Relaxed structures: CrHg5O6

One point defect at a time was put into CrHg5O6: O vacancy (site 3 of 3); Hg vacancy (site 2 of 3). The perfect cell has 24 atoms. Its lattice was held, and the atoms relaxed.

CrHg5O6 (C2/c), relaxed in HSE06 (VASP):
{"group": "C2/c", "cell": {"a": 11.354, "b": 11.726, "c": 6.878, "beta": 96.87}, "sites": [["Cr", "4e", 0, 0.3191, 0.25], ["Hg", "4a", 0, 0, 0], ["Hg", "8f", 0.1603, 0.2251, 0.7902], ["Hg", "8f", 0.2236, 0.4261, 0.6982], ["O", "8f", 0.0084, 0.2376, 0.0591], ["O", "8f", 0.1191, 0.3989, 0.2911], ["O", "8f", 0.1389, 0.0485, 0.8539]]}

CrHg5O6 (C2/c), relaxed in WC (SIESTA):
{"group": "C2/c", "cell": {"a": 11.329, "b": 11.982, "c": 6.341, "beta": 99.62}, "sites": [["Cr", "4e", 0, 0.3109, 0.25], ["Hg", "4a", 0, 0, 0], ["Hg", "8f", 0.1651, 0.2248, 0.7889], ["Hg", "8f", 0.2244, 0.4279, 0.7155], ["O", "8f", 0.0024, 0.2287, 0.0377], ["O", "8f", 0.1221, 0.3902, 0.2951], ["O", "8f", 0.1409, 0.049, 0.8388]]}

A neutral O vacancy (site 3 of 3) in CrHg5O6 (C2/c), 24-atom cell, relaxed in r2SCAN (VASP):
23
Lattice="-0.9707 0 6.6 5.6479 -5.9086 -0.0237 5.6479 5.9086 -0.0237" pbc="T T T"
O 5.556 -3.099 0.361
O 9.756 -0.482 0.661
Hg 8.298 1.03 1.139
Hg 3.652 3.4 1.313
O 4.083 -1.067 1.372
Cr 5.354 -2.109 1.696
Hg 7.236 3.287 1.856
O 6.744 -1.262 2.003
Hg 2.814 1.055 2.083
O 1.196 -0.499 2.256
O 4.999 -3.07 3.016
Hg 10.728 0.007 3.157
O 5.216 3.017 3.592
O 8.999 0.513 4.189
O 3.535 1.129 4.617
Hg 2.929 -3.282 4.743
Hg 7.596 -1.106 4.66
Cr 4.907 2.056 4.917
O 6.223 1.084 5.239
Hg 6.528 -3.476 5.271
Hg 2.103 -0.848 5.488
O 4.664 3.057 6.223
Hg -0.483 0.068 6.379

A neutral O vacancy (site 3 of 3) in CrHg5O6 (C2/c), 24-atom cell, relaxed in PBEsol (VASP):
23
Lattice="-0.9916 0 6.4934 5.6483 -5.8791 -0.0411 5.6483 5.8791 -0.0411" pbc="T T T"
O 5.552 -3.08 0.319
O 9.745 -0.481 0.613
Hg 8.309 1.04 1.085
O 4.079 -1.075 1.346
Hg 3.656 3.367 1.269
Cr 5.342 -2.115 1.661
Hg 7.212 3.27 1.811
O 6.721 -1.278 1.988
Hg 2.827 1.018 2.027
O 1.158 -0.486 2.162
O 4.985 -3.083 2.969
Hg 10.71 0.019 3.071
O 5.216 2.998 3.485
O 9.017 0.519 4.169
O 3.542 1.123 4.497
Hg 7.575 -1.088 4.578
Hg 2.932 -3.222 4.654
Cr 4.904 2.045 4.806
O 6.209 1.078 5.134
Hg 6.532 -3.481 5.164
Hg 2.051 -0.8 5.396
O 4.653 3.037 6.106
Hg -0.525 0.08 6.268

A neutral O vacancy (site 3 of 3) in CrHg5O6 (C2/c), 24-atom cell, relaxed in WC (SIESTA):
23
Lattice="-1.0053 0 6.2607 5.6644 -5.9912 -0.0497 5.6644 5.9912 -0.0497" pbc="T T T"
O 5.57 -3.195 0.209
O 9.694 -0.479 0.725
Hg 8.203 1.008 1.169
Hg 3.554 3.428 1.214
O 4.087 -1.216 1.312
Cr 5.377 -2.244 1.575
Hg 7.254 3.375 1.735
O 6.763 -1.384 1.879
O 1.179 -0.47 1.939
Hg 2.888 0.981 1.899
O 5.059 -3.243 2.882
Hg 10.728 0.009 2.899
O 5.173 3.225 3.274
O 9.039 0.478 4.128
O 3.581 1.296 4.356
Hg 2.902 -3.312 4.496
Hg 7.686 -1.255 4.487
Cr 4.921 2.266 4.622
Hg 6.689 -3.761 4.925
O 6.252 1.334 4.928
Hg 1.991 -0.81 5.089
O 4.669 3.291 5.918
Hg -0.636 0.069 6.01

A neutral Hg vacancy (site 2 of 3) in CrHg5O6 (C2/c), 24-atom cell, relaxed in r2SCAN (VASP) (doubtful: the result may have an error that comes from the set-up or the analysis):
23
Lattice="-0.9707 0 6.6 5.6479 -5.9086 -0.0237 5.6479 5.9086 -0.0237" pbc="T T T"
O 9.065 -0.734 -0.011
O 6.1 -2.574 0.357
Hg 7.953 0.912 1.017
Hg 3.395 3.144 0.991
O 4.266 -1.059 1.55
Cr 5.599 -1.997 1.797
Hg 2.716 0.876 1.968
Hg 7.195 3.177 1.975
O 6.913 -1.068 2.482
O 1.423 -0.717 2.699
O 5.214 -3.243 2.8
Hg -0.344 0.008 3.364
O 5.121 3.066 3.498
O 9.238 0.657 4.149
Hg 7.389 -0.766 4.508
O 3.475 1.202 4.536
Hg 3.4 -3.154 4.682
Cr 4.808 2.122 4.831
O 6.12 1.137 5.18
Hg 2.179 -1.04 5.512
O 0.789 0.374 6.249
O 4.555 3.115 6.159
Hg 4.514 5.688 6.457

A neutral Hg vacancy (site 2 of 3) in CrHg5O6 (C2/c), 24-atom cell, relaxed in PBEsol (VASP) (doubtful: the result may have an error that comes from the set-up or the analysis):
23
Lattice="-0.9916 0 6.4934 5.6483 -5.8791 -0.0411 5.6483 5.8791 -0.0411" pbc="T T T"
O 9.066 -0.722 -0.057
O 5.985 -2.7 0.35
Hg 7.95 0.917 0.958
Hg 3.41 3.145 0.981
O 4.274 -1.051 1.504
Cr 5.576 -2.013 1.758
Hg 2.724 0.865 1.93
Hg 7.179 3.165 1.934
O 6.938 -1.086 2.329
O 1.447 -0.713 2.721
O 5.207 -3.173 2.853
Hg -0.337 0.026 3.302
O 5.105 3.057 3.394
O 9.234 0.671 4.019
Hg 7.386 -0.708 4.346
O 3.476 1.195 4.41
Hg 3.411 -3.117 4.608
Cr 4.793 2.115 4.719
O 6.1 1.131 5.066
Hg 2.14 -1.043 5.438
O 4.533 3.091 6.046
O 0.763 0.374 6.18
Hg 4.487 5.655 6.333

A neutral Hg vacancy (site 2 of 3) in CrHg5O6 (C2/c), 24-atom cell, relaxed in HSE06 (VASP) (doubtful: the result may have an error that comes from the set-up or the analysis):
23
Lattice="-0.8856 0 6.8211 5.6767 -5.863 0.0526 5.6767 5.863 0.0526" pbc="T T T"
O 6.098 -2.519 0.635
Hg 3.326 3.142 0.928
Hg 7.954 0.927 1.028
O 4.412 -0.954 1.87
Hg 2.743 0.889 1.997
Cr 5.689 -1.918 2.058
Hg 7.276 3.154 2.134
O 7.042 -1.04 2.673
O 1.473 -0.7 2.773
O 5.325 -3.122 3.086
Hg -0.252 0.015 3.494
O 5.323 2.897 3.756
O 9.428 0.663 4.477
Hg 7.517 -0.643 4.694
O 3.53 1.197 4.701
Hg 3.537 -3.096 4.863
Cr 4.867 2.026 5.052
O 6.078 0.98 5.521
Hg 2.239 -1.05 5.711
O 4.584 3.046 6.307
O 0.846 0.272 6.527
Hg 4.587 5.599 6.693
O 8.197 -0.707 6.835

A neutral Hg vacancy (site 2 of 3) in CrHg5O6 (C2/c), 24-atom cell, relaxed in WC (SIESTA) (doubtful: the result may have an error that comes from the set-up or the analysis):
23
Lattice="-1.0053 0 6.2607 5.6644 -5.9912 -0.0497 5.6644 5.9912 -0.0497" pbc="T T T"
O 9.12 -0.722 0.026
O 5.9 -2.881 0.273
Hg 8.016 0.909 1.11
Hg 3.492 3.253 1.055
O 4.19 -1.228 1.45
Cr 5.54 -2.145 1.681
Hg 2.725 0.89 1.766
Hg 7.244 3.293 1.808
O 6.899 -1.16 2.17
O 1.494 -0.676 2.639
O 5.261 -3.284 2.834
Hg -0.338 0.046 3.145
O 5.105 3.241 3.25
O 9.133 0.613 3.647
Hg 7.336 -0.736 4.221
O 3.566 1.312 4.31
Hg 3.301 -3.315 4.449
Cr 4.873 2.251 4.577
O 6.215 1.283 4.847
Hg 2.092 -1.124 5.177
O 0.73 0.426 5.761
O 4.652 3.215 5.948
Hg 10.155 -0.2 6.018
